Relaxed structures: Ba2Pd3O5

In Ba2Pd3O5 at 15 GPa, every Ba atom was replaced by Ca, Sr or Pb. Each began in the structure of Ba2Pd3O5, and the atoms and the lattice relaxed at 15 GPa within its symmetry.

Ca2Pd3O5 (Cmmm), at 15 GPa, relaxed in r2SCAN (VASP):
{"group": "Cmmm", "cell": {"a": 3.995, "b": 19.633, "c": 2.926}, "sites": [["Ca", "4i", 0, 0.0984, 0], ["O", "2d", 0, 0, 0.5], ["O", "4j", 0, 0.1929, 0.5], ["O", "4j", 0, 0.3988, 0.5], ["Pd", "2c", 0, 0.5, 0.5], ["Pd", "4j", 0, 0.298, 0.5]]}

Ca2Pd3O5 (Cmmm), at 15 GPa, relaxed in PBEsol (VASP):
{"group": "Cmmm", "cell": {"a": 3.979, "b": 19.473, "c": 2.896}, "sites": [["Ca", "4i", 0, 0.098, 0], ["O", "2d", 0, 0, 0.5], ["O", "4j", 0, 0.192, 0.5], ["O", "4j", 0, 0.3986, 0.5], ["Pd", "2c", 0, 0.5, 0.5], ["Pd", "4j", 0, 0.2974, 0.5]]}

Sr2Pd3O5 (Cmmm), at 15 GPa, relaxed in r2SCAN (VASP):
{"group": "Cmmm", "cell": {"a": 4.004, "b": 20.046, "c": 3.142}, "sites": [["O", "2d", 0, 0, 0.5], ["O", "4j", 0, 0.2013, 0.5], ["O", "4j", 0, 0.4004, 0.5], ["Pd", "2c", 0, 0.5, 0.5], ["Pd", "4j", 0, 0.3015, 0.5], ["Sr", "4i", 0, 0.0995, 0]]}

Sr2Pd3O5 (Cmmm), at 15 GPa, relaxed in PBEsol (VASP):
{"group": "Cmmm", "cell": {"a": 3.989, "b": 19.935, "c": 3.091}, "sites": [["O", "2d", 0, 0, 0.5], ["O", "4j", 0, 0.2005, 0.5], ["O", "4j", 0, 0.4002, 0.5], ["Pd", "2c", 0, 0.5, 0.5], ["Pd", "4j", 0, 0.301, 0.5], ["Sr", "4i", 0, 0.0993, 0]]}

Pb2Pd3O5 (Cmmm), at 15 GPa, relaxed in r2SCAN (VASP) (doubtful):
{"group": "Cmmm", "cell": {"a": 4.024, "b": 20.249, "c": 3.182}, "sites": [["O", "2d", 0, 0, 0.5], ["O", "4j", 0, 0.2033, 0.5], ["O", "4j", 0, 0.4012, 0.5], ["Pb", "4i", 0, 0.1007, 0], ["Pd", "2c", 0, 0.5, 0.5], ["Pd", "4j", 0, 0.302, 0.5]]}

Pb2Pd3O5 (Cmmm), at 15 GPa, relaxed in PBEsol (VASP):
{"group": "Cmmm", "cell": {"a": 4.026, "b": 20.155, "c": 3.105}, "sites": [["O", "2d", 0, 0, 0.5], ["O", "4j", 0, 0.2023, 0.5], ["O", "4j", 0, 0.4008, 0.5], ["Pb", "4i", 0, 0.1004, 0], ["Pd", "2c", 0, 0.5, 0.5], ["Pd", "4j", 0, 0.3014, 0.5]]}
